Relaxed structures from a DFT study of Ti on Ge's site in GeO2 (P3121)

They can include metastable forms and reference structures, such as a clean host or a free molecule. Learned potentials proposed many of the starting structures, and made any amorphous part.

A periodic cell (Ge23O48Ti), relaxed in r2SCAN:
72
Lattice="-4.9875 -8.6387 0 -9.9751 0 0 0 0 -11.3487" pbc="T T T"
Ge -11.08 -1.942 -11.342
O -9.232 -4.684 -10.855
O -4.254 -4.613 -10.892
O -6.737 -0.403 -10.878
O -1.732 -0.37 -10.857
O -13.814 -7.248 -10.006
O -6.296 -2.97 -9.956
O -8.779 -7.308 -9.947
O -11.28 -2.998 -9.938
Ge -7.734 -8.637 -9.458
Ge -5.257 -4.299 -9.467
Ti -7.799 -0.001 -9.459
Ge -10.244 -4.335 -9.449
O -11.283 -5.662 -8.957
O -6.289 -5.638 -8.977
O -3.787 -1.329 -8.969
O -8.829 -1.385 -8.903
O -6.721 -8.265 -8.059
O -4.243 -3.953 -8.062
O -11.715 -8.236 -8.047
O -9.239 -4.023 -8.026
Ge -6.091 -6.695 -7.574
Ge -3.609 -2.388 -7.567
Ge -11.066 -6.695 -7.536
Ge -8.624 -2.454 -7.522
O -9.388 -6.932 -7.066
O -4.413 -6.934 -7.092
O -6.934 -2.649 -7.065
O -1.939 -2.629 -7.067
O -6.9 -6.007 -6.159
O -4.438 -1.693 -6.17
O -11.898 -5.998 -6.141
O -9.421 -1.738 -6.119
Ge -13.578 -6.245 -5.679
Ge -8.573 -6.237 -5.664
Ge -6.111 -1.932 -5.677
Ge -1.129 -1.942 -5.656
O -9.217 -4.674 -5.173
O -4.243 -4.679 -5.196
O -6.746 -0.364 -5.188
O -1.75 -0.365 -5.186
O -13.783 -7.309 -4.282
O -8.779 -7.297 -4.265
O -11.299 -3 -4.255
O -6.293 -2.981 -4.268
Ge -7.747 -8.637 -3.784
Ge -10.241 -4.323 -3.775
Ge -5.252 -4.316 -3.792
Ge -7.755 0 -3.784
O -11.28 -5.658 -3.298
O -6.307 -5.641 -3.31
O -8.793 -1.331 -3.283
O -3.789 -1.341 -3.304
O -11.732 -8.274 -2.38
O -6.737 -8.274 -2.381
O -9.233 -3.959 -2.371
O -4.229 -3.963 -2.394
Ge -11.098 -6.707 -1.889
Ge -6.115 -6.698 -1.909
Ge -8.589 -2.395 -1.887
Ge -3.586 -2.4 -1.904
O -9.426 -6.948 -1.396
O -4.433 -6.905 -1.442
O -6.91 -2.648 -1.425
O -1.914 -2.632 -1.405
O -11.922 -5.992 -0.5
O -6.928 -6.011 -0.498
O -9.402 -1.708 -0.474
O -4.403 -1.701 -0.504
Ge -8.599 -6.25 0
Ge -3.637 -6.183 -0.042
Ge -6.08 -1.944 -0.034

A periodic cell (Ge23O48Ti, charge +2), relaxed in r2SCAN:
72
Lattice="-4.9875 -8.6387 0 -9.9751 0 0 0 0 -11.3487" pbc="T T T"
Ge -8.554 -6.299 -11.309
Ge -11.001 -2.027 -11.307
O -6.289 -0.23 -10.979
O -4.338 -4.423 -10.917
O -1.702 -0.461 -10.876
O -9.265 -4.762 -10.83
O -13.798 -8.277 -10.254
O -3.97 -6.851 -9.985
Ti -12.075 -7.689 -9.921
O -8.746 -7.37 -9.927
O -6.326 -2.836 -9.909
O -11.195 -3.027 -9.839
Ge -5.37 -4.233 -9.451
Ge -2.707 -0.079 -9.478
Ge -10.248 -4.436 -9.411
O -11.25 -5.865 -8.978
O -6.387 -5.603 -9.018
O -3.774 -1.386 -8.995
O -11.783 -8.24 -8.197
O -6.703 -8.284 -8.077
O -4.326 -3.986 -8.053
O -9.244 -4.306 -7.965
Ge -6.109 -6.689 -7.641
Ge -3.682 -2.422 -7.577
Ge -11.121 -6.822 -7.405
O -4.44 -6.859 -7.122
O -9.454 -7.093 -6.95
O -2.044 -2.727 -7.011
O -7.026 -2.97 -6.777
Ge -8.715 -3.348 -6.625
O -6.953 -6 -6.223
O -4.534 -1.657 -6.231
O -11.938 -6.002 -6.094
O -9.535 -1.888 -6.137
Ge -3.677 -6.215 -5.674
Ge -8.553 -6.365 -5.637
Ge -6.127 -1.979 -5.589
Ge -1.262 -1.953 -5.646
O -6.836 -0.402 -5.252
O -9.17 -4.645 -5.241
O -4.269 -4.641 -5.161
O -1.845 -0.36 -5.206
O -13.844 -7.314 -4.302
O -8.786 -7.282 -4.163
O -11.321 -3.019 -4.228
O -6.218 -2.913 -4.094
Ge -12.781 -8.629 -3.817
Ge -10.216 -4.256 -3.685
Ge -5.229 -4.319 -3.713
Ge -2.81 -0.063 -3.748
O -6.363 -5.621 -3.344
O -3.734 -1.483 -3.306
O -11.229 -5.6 -3.205
O -8.779 -1.336 -3.248
O -11.707 -8.265 -2.462
O -6.762 -8.329 -2.376
O -9.036 -3.965 -2.435
O -4.143 -4.087 -2.316
Ge -6.201 -6.721 -1.979
Ge -11.076 -6.751 -1.867
Ge -3.475 -2.499 -1.871
Ge -8.467 -2.383 -1.853
O -4.489 -6.879 -1.546
O -9.421 -6.968 -1.352
O -1.804 -2.786 -1.369
O -6.788 -2.585 -1.39
O -6.903 -6.04 -0.508
O -4.24 -1.752 -0.485
O -12.02 -6.253 -0.382
O -9.311 -1.849 -0.403
Ge -3.823 -5.938 -0.251
Ge -5.928 -1.897 -0.008

A periodic cell (Ge23O48Ti, charge +4), relaxed in r2SCAN:
72
Lattice="-4.9875 -8.6387 0 -9.9751 0 0 0 0 -11.3487" pbc="T T T"
Ge -8.571 -6.271 -11.287
Ge -6.007 -1.886 -11.324
Ge -11.005 -1.985 -11.228
O -6.467 -0.181 -11.014
O -9.285 -4.721 -10.855
O -1.756 -0.43 -10.859
O -4.051 -4.608 -10.723
O -4.326 -7.351 -10.411
Ti -12.175 -7.546 -10.064
O -13.993 -8.516 -10.006
O -8.792 -7.342 -9.905
O -6.293 -2.918 -9.93
O -11.139 -2.959 -9.754
Ge -5.272 -4.273 -9.453
Ge -10.223 -4.407 -9.408
Ge -2.759 -0.053 -9.442
O -11.264 -5.861 -9.073
O -6.227 -5.711 -9.075
O -3.811 -1.371 -8.962
O -11.935 -8.14 -8.368
O -6.694 -8.297 -8.075
O -9.232 -4.368 -7.951
O -4.324 -3.981 -8.008
Ge -6.118 -6.707 -7.602
Ge -11.155 -6.807 -7.487
Ge -3.672 -2.413 -7.545
O -4.443 -6.867 -7.092
O -9.517 -7.162 -6.992
O -2.028 -2.724 -7.008
O -6.993 -3.061 -6.692
Ge -8.699 -3.389 -6.611
O -11.93 -5.992 -6.158
O -7.02 -6.006 -6.244
O -4.509 -1.678 -6.176
O -9.508 -1.92 -6.137
Ge -8.624 -6.41 -5.682
Ge -3.639 -6.228 -5.663
Ge -1.236 -1.951 -5.653
Ge -6.102 -2.018 -5.552
O -9.185 -4.671 -5.251
O -6.844 -0.448 -5.262
O -1.804 -0.347 -5.211
O -4.183 -4.644 -5.09
O -13.77 -7.271 -4.247
O -8.785 -7.291 -4.173
O -11.311 -2.975 -4.199
O -6.112 -2.899 -3.995
Ge -7.764 -0.007 -3.821
Ge -2.769 -0.044 -3.771
Ge -5.216 -4.366 -3.714
Ge -10.209 -4.234 -3.714
O -6.286 -5.665 -3.261
O -11.211 -5.602 -3.266
O -3.71 -1.467 -3.286
O -8.794 -1.311 -3.241
O -11.655 -8.292 -2.475
O -9.081 -3.941 -2.407
O -6.758 -8.356 -2.348
O -4.055 -4.099 -2.192
Ge -10.991 -6.767 -1.958
Ge -6.216 -6.766 -1.88
Ge -8.509 -2.357 -1.853
Ge -3.44 -2.343 -1.801
O -4.486 -6.839 -1.389
O -6.838 -2.568 -1.359
O -9.387 -7.003 -1.332
O -1.843 -2.811 -1.244
Ge -3.654 -5.362 -0.874
O -12.026 -6.129 -0.555
O -6.92 -6.001 -0.469
O -9.339 -1.72 -0.406
O -4.31 -1.747 -0.418

A periodic cell (Ge23O48Ti, charge +1, atomic moments summing to 0.9 μB), relaxed in r2SCAN:
72
Lattice="-4.9875 -8.6387 0 -9.9751 0 0 0 0 -11.3487" pbc="T T T"
O -9.236 -4.684 -10.864
O -4.26 -4.606 -10.893
O -6.732 -0.413 -10.887
O -1.732 -0.365 -10.865
O -13.821 -7.26 -10.037
O -8.786 -7.31 -9.951
O -6.298 -2.968 -9.954
O -11.269 -2.983 -9.935
Ge -10.238 -4.328 -9.453
Ge -5.256 -4.299 -9.461
Ti -7.81 -0.003 -9.471
Ge -2.751 0.001 -9.465
O -11.292 -5.646 -8.954
O -6.293 -5.638 -8.981
O -3.79 -1.329 -8.969
O -8.832 -1.376 -8.881
O -6.714 -8.269 -8.07
O -11.708 -8.225 -8.067
O -4.235 -3.955 -8.062
O -9.223 -4.028 -8.035
Ge -6.091 -6.696 -7.578
Ge -3.599 -2.389 -7.568
Ge -11.057 -6.681 -7.536
Ge -8.617 -2.463 -7.51
O -9.381 -6.93 -7.075
O -4.407 -6.93 -7.11
O -6.922 -2.646 -7.069
O -1.927 -2.631 -7.075
O -6.896 -6.014 -6.16
O -4.426 -1.69 -6.17
O -11.897 -6.007 -6.138
O -9.412 -1.747 -6.106
Ge -8.57 -6.237 -5.665
Ge -3.609 -6.246 -5.686
Ge -6.097 -1.934 -5.678
Ge -1.127 -1.946 -5.657
O -9.221 -4.675 -5.181
O -4.249 -4.679 -5.203
O -6.745 -0.366 -5.191
O -1.751 -0.367 -5.193
O -13.791 -7.315 -4.293
O -8.783 -7.3 -4.27
O -11.304 -3.003 -4.255
O -6.284 -2.974 -4.263
Ge -10.241 -4.324 -3.779
Ge -5.247 -4.317 -3.791
Ge -7.765 -0.004 -3.789
Ge -2.764 -0.002 -3.791
O -11.283 -5.662 -3.305
O -6.318 -5.63 -3.314
O -8.796 -1.335 -3.282
O -3.795 -1.339 -3.301
O -11.735 -8.277 -2.386
O -6.733 -8.276 -2.391
O -9.233 -3.967 -2.373
O -4.213 -3.972 -2.398
Ge -11.096 -6.707 -1.894
Ge -6.122 -6.695 -1.919
Ge -8.589 -2.403 -1.889
Ge -3.575 -2.405 -1.91
O -4.433 -6.892 -1.464
O -9.426 -6.953 -1.4
O -6.906 -2.659 -1.432
O -1.902 -2.631 -1.411
O -11.923 -5.992 -0.504
O -6.927 -6.016 -0.5
O -9.388 -1.709 -0.468
O -4.391 -1.714 -0.502
Ge -3.644 -6.17 -0.059
Ge -8.6 -6.251 -0.004
Ge -6.067 -1.962 -0.045
Ge -11.072 -1.936 0

A periodic cell (Ge23O48Ti, charge +3, atomic moments summing to 0.8 μB), relaxed in r2SCAN:
72
Lattice="-4.9875 -8.6387 0 -9.9751 0 0 0 0 -11.3487" pbc="T T T"
Ge -8.585 -6.272 -11.296
Ge -10.99 -1.972 -11.26
O -6.514 -0.183 -11.054
O -9.303 -4.728 -10.855
O -1.737 -0.418 -10.873
O -4.117 -4.563 -10.754
O -14.13 -7.243 -10.112
Ti -12.176 -7.602 -9.963
O -8.783 -7.344 -9.914
O -6.321 -2.875 -9.94
O -11.125 -2.935 -9.77
O -13.903 -8.522 -9.729
Ge -5.329 -4.251 -9.471
Ge -2.728 -0.041 -9.454
Ge -10.238 -4.398 -9.406
O -11.264 -5.837 -9.026
O -6.353 -5.614 -9.036
O -3.781 -1.361 -8.98
O -11.769 -8.185 -8.284
O -6.702 -8.263 -8.065
O -9.227 -4.345 -7.959
O -4.351 -3.963 -8.037
Ge -6.101 -6.669 -7.635
Ge -3.669 -2.414 -7.576
Ge -11.074 -6.796 -7.457
O -4.412 -6.814 -7.154
O -9.427 -7.119 -6.971
O -2.032 -2.745 -7.019
O -6.992 -3.032 -6.721
Ge -8.693 -3.369 -6.626
O -6.932 -6.004 -6.2
O -9.518 -1.909 -6.155
O -4.496 -1.677 -6.198
O -11.895 -6.004 -6.132
Ge -3.623 -6.229 -5.693
Ge -1.245 -1.971 -5.66
Ge -8.541 -6.386 -5.646
Ge -6.085 -2.016 -5.564
O -6.819 -0.445 -5.269
O -9.157 -4.668 -5.245
O -1.822 -0.376 -5.209
O -4.174 -4.662 -5.084
O -13.804 -7.32 -4.32
O -8.771 -7.303 -4.166
O -11.309 -3.011 -4.221
O -6.114 -2.918 -4.029
Ge -2.791 -0.081 -3.765
Ge -7.778 -0.019 -3.844
Ge -5.221 -4.385 -3.711
Ge -10.213 -4.27 -3.716
O -11.233 -5.617 -3.25
O -6.361 -5.645 -3.3
O -3.724 -1.505 -3.291
O -8.779 -1.357 -3.291
O -11.684 -8.293 -2.492
O -6.779 -8.368 -2.353
O -9.08 -3.971 -2.421
O -4.092 -4.12 -2.191
Ge -11.048 -6.773 -1.923
Ge -6.238 -6.761 -1.926
Ge -8.509 -2.381 -1.876
Ge -3.478 -2.391 -1.796
O -4.514 -6.836 -1.516
O -6.836 -2.598 -1.387
O -9.428 -7 -1.33
O -1.861 -2.806 -1.255
Ge -3.727 -5.441 -0.836
O -12.07 -6.134 -0.53
O -6.942 -6.004 -0.505
O -9.334 -1.747 -0.447
O -4.338 -1.718 -0.443
Ge -6.042 -1.857 -0.002

A periodic cell (Ge53O108Ti), relaxed in r2SCAN:
162
Lattice="7.4813 -4.3193 -11.3487 0 8.6387 -11.3487 7.4813 4.3193 11.3487" pbc="T T T"
O 8.032 2.586 -17.479
Ge 6.35 2.381 -17.01
O 5.726 3.956 -16.537
O 6.156 1.326 -15.608
O 3.683 5.655 -15.622
O 8.67 5.654 -15.627
Ge 7.209 0.001 -15.131
Ge 4.719 4.321 -15.132
Ge 9.711 4.322 -15.135
O 6.185 7.301 -14.653
O 8.667 2.995 -14.643
O 11.165 7.305 -14.64
O 8.222 0.371 -13.732
O 5.744 4.677 -13.737
O 10.725 4.682 -13.733
Ge 6.389 6.242 -13.255
Ge 8.854 1.939 -13.24
Ge 11.359 6.248 -13.238
O 5.542 1.697 -12.75
O 3.064 5.99 -12.772
O 8.061 6.009 -12.76
O 5.57 6.929 -11.851
O 8.033 2.64 -11.841
O 10.541 6.943 -11.835
Ge 8.829 -1.86 -11.38
Ge 6.361 2.397 -11.35
Ge 3.892 6.691 -11.377
Ge 8.865 6.709 -11.351
Ge 11.351 2.387 -11.348
O 8.208 -0.29 -10.885
O 5.729 3.965 -10.865
O 10.72 3.956 -10.861
O 3.234 8.233 -10.873
O 8.23 8.276 -10.862
O 13.223 8.268 -10.858
O 8.628 -2.93 -9.999
O 3.69 5.651 -9.958
O 11.157 1.332 -9.945
O 6.159 1.352 -9.94
O 13.652 5.636 -9.941
O 8.67 5.655 -9.947
Ge 7.207 0.022 -9.462
Ge 4.721 4.319 -9.457
Ge 9.709 4.321 -9.459
Ti 2.171 8.639 -9.458
Ge 7.22 8.64 -9.457
Ge 12.211 8.639 -9.457
O 6.172 -1.315 -8.973
O 3.676 2.99 -8.969
O 8.666 2.991 -8.97
O 6.177 7.308 -8.97
O 11.168 7.309 -8.967
O 1.145 7.254 -8.911
O 8.221 0.371 -8.059
O 5.732 4.682 -8.055
O 10.718 4.683 -8.055
O 8.231 9.003 -8.054
O 13.224 9.011 -8.058
O 3.241 9.044 -8.048
Ge 6.37 -2.375 -7.573
Ge 3.869 1.935 -7.566
Ge 8.857 1.936 -7.566
Ge 6.362 6.25 -7.568
Ge 11.35 6.25 -7.566
Ge 1.346 6.181 -7.532
O 8.048 -2.611 -7.087
O 5.543 1.696 -7.076
O 10.53 1.696 -7.076
O 3.035 5.985 -7.066
O 8.036 6.014 -7.076
O 13.022 6.009 -7.071
O 5.553 -1.69 -6.165
O 3.046 2.623 -6.162
O 8.037 2.629 -6.162
O 13.024 2.622 -6.162
O 5.536 6.941 -6.167
O 10.53 6.944 -6.163
O 10.546 -1.674 -6.142
Ge 3.878 -1.928 -5.676
Ge 8.867 -1.923 -5.677
Ge 1.373 2.382 -5.673
Ge 6.362 2.391 -5.674
Ge 11.35 2.389 -5.674
Ge 3.862 6.701 -5.677
Ge 8.856 6.708 -5.674
O 3.243 -0.362 -5.182
O 8.228 -0.357 -5.192
O 0.74 3.95 -5.183
O 5.729 3.959 -5.186
O 10.717 3.957 -5.186
O 3.234 8.272 -5.192
O 8.225 8.276 -5.185
O 1.185 1.326 -4.27
O 6.174 1.334 -4.271
O 11.159 1.33 -4.271
O 3.677 5.653 -4.266
O 8.666 5.652 -4.27
O 6.184 9.977 -4.261
Ge 2.23 -0.002 -3.779
Ge 7.218 0.003 -3.788
Ge 12.201 -0.001 -3.783
Ge 4.718 4.32 -3.783
Ge 9.707 4.32 -3.783
Ge 7.218 8.637 -3.779
O 3.677 2.988 -3.298
O 8.666 2.988 -3.294
O 13.638 2.994 -3.305
O 6.174 7.306 -3.294
O 11.159 7.309 -3.294
O 8.671 11.624 -3.286
O 3.236 0.368 -2.375
O 8.225 0.364 -2.382
O 13.209 0.365 -2.379
O 5.73 4.681 -2.38
O 10.718 4.683 -2.38
O 8.228 8.997 -2.375
Ge 3.863 1.939 -1.888
Ge 8.856 1.931 -1.891
Ge 13.831 1.939 -1.903
Ge 6.363 6.249 -1.891
Ge 11.35 6.251 -1.891
Ge 8.867 10.562 -1.887
O 0.55 1.733 -1.431
O 5.536 1.698 -1.397
O 10.53 1.695 -1.402
O 3.045 6.016 -1.402
O 8.036 6.011 -1.402
O 5.552 10.329 -1.4
O 8.036 2.625 -0.488
O 13.022 2.63 -0.493
O 3.036 2.654 -0.498
O 5.543 6.943 -0.489
O 10.53 6.943 -0.488
O 8.048 11.248 -0.477
Ge 6.362 2.39 0.002
Ge 11.35 2.389 0.001
Ge 8.856 6.704 0.001
Ge 6.369 11.015 0.008
O 5.731 3.959 0.488
O 10.717 3.957 0.489
O 8.22 8.269 0.492
O 6.177 1.332 1.405
O 11.167 1.33 1.403
O 8.666 5.649 1.405
Ge 4.721 4.322 1.892
Ge 9.709 4.319 1.894
Ge 7.206 8.619 1.896
O 3.689 2.992 2.395
O 8.671 2.986 2.382
O 6.16 7.289 2.375
O 5.73 4.676 3.298
O 10.721 4.685 3.294
O 8.209 8.93 3.318
Ge 3.893 1.948 3.811
Ge 8.865 1.93 3.786
Ge 6.362 6.243 3.786
O 5.571 1.71 4.285
O 10.541 1.696 4.27
O 8.034 5.999 4.277
O 8.062 2.63 5.196
Ge 6.389 2.398 5.689
O 5.743 3.963 6.17

A periodic cell (Ge53O108Ti, charge +2), relaxed in r2SCAN:
162
Lattice="7.4813 -4.3193 -11.3487 0 8.6387 -11.3487 7.4813 4.3193 11.3487" pbc="T T T"
O 7.955 2.446 -17.516
Ge 6.24 2.414 -17.055
O 5.686 4.001 -16.599
O 8.674 5.628 -15.654
O 6.117 1.344 -15.641
O 3.707 5.713 -15.614
Ge 7.193 0.068 -15.155
Ge 9.75 4.329 -15.155
Ge 4.723 4.357 -15.146
O 8.729 2.966 -14.687
O 6.227 7.28 -14.671
O 11.225 7.241 -14.627
O 8.256 0.384 -13.8
O 5.836 4.634 -13.806
O 10.796 4.632 -13.767
Ge 6.512 6.184 -13.315
Ge 8.867 1.965 -13.245
Ge 11.438 6.183 -13.223
O 8.198 5.993 -12.85
O 5.563 1.689 -12.782
O 3.16 6.073 -12.775
O 8.015 2.689 -11.885
O 5.754 6.794 -11.849
O 10.622 6.879 -11.821
Ge 8.678 -1.671 -11.483
Ge 6.343 2.437 -11.385
Ge 4.068 6.664 -11.383
Ge 8.927 6.682 -11.39
O 8.155 -0.111 -10.922
O 5.697 3.996 -10.908
O 13.248 8.22 -10.878
O 3.729 8.323 -10.914
O 8.299 8.251 -10.886
O 10.723 3.864 -10.843
O 1.233 8.96 -10.189
O 11.103 1.176 -9.95
O 8.67 5.626 -9.995
O 3.721 5.696 -9.951
O 8.557 -2.569 -9.877
O 6.11 1.438 -9.937
O 13.773 5.66 -9.842
Ge 4.719 4.326 -9.473
Ge 9.679 4.284 -9.482
Ge 7.295 8.583 -9.472
Ge 12.245 8.619 -9.479
Ge 7.146 0.118 -9.439
O 6.159 -1.272 -9.013
O 3.663 3.002 -8.989
O 8.624 2.972 -8.972
O 6.222 7.278 -8.989
O 11.175 7.312 -8.988
O 8.204 0.386 -8.06
O 5.725 4.655 -8.059
O 10.681 4.66 -8.077
O 3.296 9.02 -8.142
O 8.283 8.959 -8.056
O 13.268 9.035 -8.099
Ge 6.367 -2.336 -7.603
Ge 3.882 1.932 -7.608
Ge 6.372 6.22 -7.586
Ge 11.3 6.231 -7.602
Ge 8.823 1.957 -7.541
O 8.04 -2.559 -7.1
O 5.532 1.7 -7.061
O 10.495 1.69 -7.065
O 8.03 5.974 -7.061
O 12.965 5.959 -7.085
O 5.634 10.248 -6.961
O 2.989 5.676 -6.777
Ge 1.294 5.31 -6.666
O 5.556 -1.634 -6.196
O 2.984 2.633 -6.233
O 13.004 2.596 -6.189
O 5.505 6.934 -6.22
O 10.518 6.939 -6.186
O 10.545 -1.675 -6.118
O 8 2.657 -6.143
Ge 3.89 -1.895 -5.692
Ge 8.842 -1.91 -5.677
Ge 1.359 2.248 -5.733
Ge 11.332 2.371 -5.668
Ge 8.851 6.7 -5.675
Ge 6.333 2.393 -5.646
Ge 3.904 6.646 -5.588
O 0.797 4.005 -5.315
O 3.202 -0.341 -5.199
O 8.266 -0.328 -5.176
O 10.731 3.946 -5.182
O 3.226 8.236 -5.244
O 8.205 8.261 -5.187
O 5.614 3.917 -5.136
O 6.156 1.323 -4.251
O 11.181 1.289 -4.279
O 8.678 5.659 -4.259
O 1.209 1.373 -4.23
O 6.27 9.979 -4.16
O 3.756 5.711 -4.094
Ge 12.217 -0.054 -3.811
Ge 2.227 -0.017 -3.766
Ge 7.232 0.01 -3.782
Ge 9.716 4.324 -3.785
Ge 4.728 4.308 -3.66
Ge 7.289 8.607 -3.717
O 13.726 2.963 -3.457
O 8.686 2.982 -3.304
O 11.179 7.332 -3.313
O 6.223 7.292 -3.232
O 8.658 11.642 -3.233
O 3.599 3.068 -3.086
O 3.242 0.35 -2.371
O 8.23 0.367 -2.37
O 13.252 0.35 -2.43
O 10.751 4.688 -2.401
O 8.369 8.962 -2.367
O 5.816 4.626 -2.318
Ge 13.804 1.947 -2.004
Ge 8.903 1.923 -1.911
Ge 11.367 6.262 -1.917
Ge 8.94 10.548 -1.858
Ge 3.877 1.88 -1.818
Ge 6.406 6.217 -1.841
O 0.542 1.814 -1.505
O 5.545 1.656 -1.352
O 10.579 1.693 -1.434
O 8.081 5.984 -1.373
O 3.008 5.901 -1.34
O 5.617 10.233 -1.346
O 13.049 2.662 -0.584
O 8.095 2.621 -0.497
O 10.57 6.944 -0.494
O 5.535 6.858 -0.444
O 8.123 11.158 -0.422
O 2.971 2.327 -0.284
Ge 6.445 2.346 0.01
Ge 11.389 2.386 -0.026
Ge 3.862 6.611 0.034
Ge 8.91 6.677 0.02
Ge 6.435 10.97 0.038
O 5.715 3.878 0.485
O 10.76 3.945 0.485
O 8.232 8.227 0.509
O 6.242 1.289 1.41
O 11.224 1.322 1.366
O 8.706 5.623 1.422
Ti 2.973 0.889 1.481
Ge 4.702 4.202 1.882
Ge 9.741 4.28 1.889
Ge 7.215 8.542 1.906
O 3.787 2.736 2.381
O 8.693 2.955 2.381
O 6.136 7.22 2.358
O 5.635 4.585 3.322
O 10.739 4.67 3.297
O 8.303 8.713 3.299
Ge 8.905 1.892 3.778
Ge 6.283 6.162 3.763
Ge 3.958 1.824 3.975
O 10.587 1.691 4.256
O 7.949 5.874 4.288
O 8.125 2.596 5.206
Ge 6.479 2.349 5.762
O 5.778 3.915 6.155

A periodic cell (Ge53O108Ti, charge +1, atomic moments summing to 0.8 μB), relaxed in r2SCAN:
162
Lattice="7.4813 -4.3193 -11.3487 0 8.6387 -11.3487 7.4813 4.3193 11.3487" pbc="T T T"
O 8.032 2.586 -17.473
Ge 6.346 2.385 -17.007
O 5.725 3.961 -16.537
O 6.153 1.33 -15.606
O 3.682 5.66 -15.62
O 8.667 5.655 -15.631
Ge 7.207 0.004 -15.13
Ge 4.718 4.325 -15.131
Ge 9.71 4.327 -15.135
O 6.183 7.305 -14.655
O 8.666 2.999 -14.644
O 11.163 7.304 -14.642
O 8.22 0.373 -13.73
O 5.743 4.68 -13.736
O 10.728 4.685 -13.736
Ge 6.394 6.243 -13.26
Ge 8.851 1.943 -13.24
Ge 11.362 6.251 -13.238
O 5.541 1.702 -12.75
O 3.063 5.99 -12.771
O 8.064 6.012 -12.762
O 5.574 6.928 -11.85
O 8.031 2.645 -11.841
O 10.543 6.946 -11.835
Ge 8.825 -1.849 -11.392
Ge 11.35 2.394 -11.351
Ge 3.899 6.681 -11.379
Ge 8.867 6.714 -11.352
Ge 6.359 2.403 -11.35
O 8.207 -0.285 -10.883
O 5.725 3.971 -10.864
O 10.719 3.963 -10.863
O 3.235 8.229 -10.876
O 8.229 8.28 -10.863
O 13.227 8.272 -10.857
O 8.622 -2.938 -10.019
O 3.689 5.654 -9.953
O 11.155 1.34 -9.946
O 6.155 1.359 -9.939
O 13.656 5.641 -9.938
O 8.669 5.66 -9.947
Ge 7.203 0.03 -9.46
Ge 4.721 4.318 -9.451
Ge 9.709 4.327 -9.459
Ti 2.166 8.641 -9.463
Ge 7.219 8.643 -9.458
Ge 12.211 8.642 -9.458
O 6.172 -1.313 -8.975
O 3.672 2.992 -8.966
O 8.665 2.996 -8.97
O 6.175 7.312 -8.969
O 11.169 7.312 -8.968
O 1.141 7.266 -8.891
O 8.221 0.374 -8.059
O 5.732 4.685 -8.051
O 10.72 4.686 -8.056
O 8.23 9.004 -8.054
O 13.228 9.013 -8.06
O 3.249 9.055 -8.06
Ge 6.369 -2.372 -7.574
Ge 3.869 1.936 -7.564
Ge 8.856 1.94 -7.566
Ge 6.365 6.253 -7.567
Ge 11.352 6.253 -7.565
Ge 1.348 6.175 -7.52
O 8.052 -2.605 -7.095
O 5.543 1.699 -7.076
O 10.53 1.698 -7.077
O 3.04 5.992 -7.066
O 8.038 6.017 -7.076
O 13.025 6.012 -7.071
O 5.555 -1.687 -6.164
O 3.044 2.626 -6.161
O 8.036 2.633 -6.163
O 13.023 2.625 -6.162
O 5.54 6.947 -6.166
O 10.532 6.947 -6.163
O 10.543 -1.675 -6.142
Ge 3.88 -1.926 -5.675
Ge 8.861 -1.918 -5.678
Ge 1.371 2.386 -5.671
Ge 6.362 2.395 -5.674
Ge 11.349 2.392 -5.674
Ge 3.868 6.703 -5.674
Ge 8.858 6.712 -5.674
O 3.244 -0.359 -5.181
O 8.225 -0.352 -5.195
O 0.739 3.955 -5.182
O 5.728 3.963 -5.186
O 10.716 3.96 -5.187
O 3.233 8.275 -5.195
O 8.225 8.28 -5.185
O 1.184 1.327 -4.269
O 6.171 1.338 -4.271
O 11.156 1.332 -4.272
O 3.675 5.657 -4.264
O 8.665 5.656 -4.27
O 6.183 9.979 -4.26
Ge 2.228 -0.001 -3.779
Ge 7.216 0.006 -3.789
Ge 12.198 0.001 -3.784
Ge 4.718 4.323 -3.782
Ge 9.706 4.323 -3.783
Ge 7.217 8.639 -3.778
O 3.674 2.991 -3.298
O 8.664 2.991 -3.294
O 13.634 2.997 -3.308
O 6.172 7.308 -3.295
O 11.157 7.314 -3.294
O 8.668 11.627 -3.282
O 3.235 0.37 -2.374
O 8.225 0.366 -2.383
O 13.206 0.365 -2.38
O 5.729 4.683 -2.378
O 10.717 4.686 -2.379
O 8.226 8.997 -2.373
Ge 3.864 1.942 -1.889
Ge 8.855 1.933 -1.892
Ge 13.824 1.941 -1.907
Ge 6.362 6.252 -1.892
Ge 11.349 6.255 -1.892
Ge 8.864 10.562 -1.887
O 0.546 1.738 -1.438
O 5.535 1.699 -1.397
O 10.529 1.697 -1.402
O 3.043 6.02 -1.402
O 8.036 6.013 -1.401
O 5.555 10.331 -1.4
O 8.036 2.628 -0.488
O 13.023 2.633 -0.493
O 3.036 2.653 -0.498
O 5.543 6.947 -0.489
O 10.53 6.947 -0.487
O 8.054 11.248 -0.469
Ge 6.362 2.392 0.002
Ge 11.35 2.392 0
Ge 8.856 6.707 0.002
Ge 6.37 11.017 0.008
O 5.728 3.961 0.487
O 10.717 3.96 0.489
O 8.223 8.273 0.494
O 6.173 1.334 1.405
O 11.168 1.333 1.403
O 8.664 5.651 1.406
Ge 4.72 4.332 1.889
Ge 9.707 4.321 1.894
Ge 7.207 8.62 1.896
O 3.682 3.005 2.397
O 8.668 2.987 2.383
O 6.159 7.291 2.376
O 5.73 4.678 3.298
O 10.72 4.686 3.295
O 8.212 8.931 3.318
Ge 8.867 1.932 3.786
Ge 3.9 1.963 3.81
Ge 6.361 6.246 3.786
O 5.574 1.714 4.284
O 10.543 1.698 4.27
O 8.034 6.002 4.278
O 8.063 2.632 5.196
Ge 6.392 2.401 5.693
O 5.741 3.965 6.168
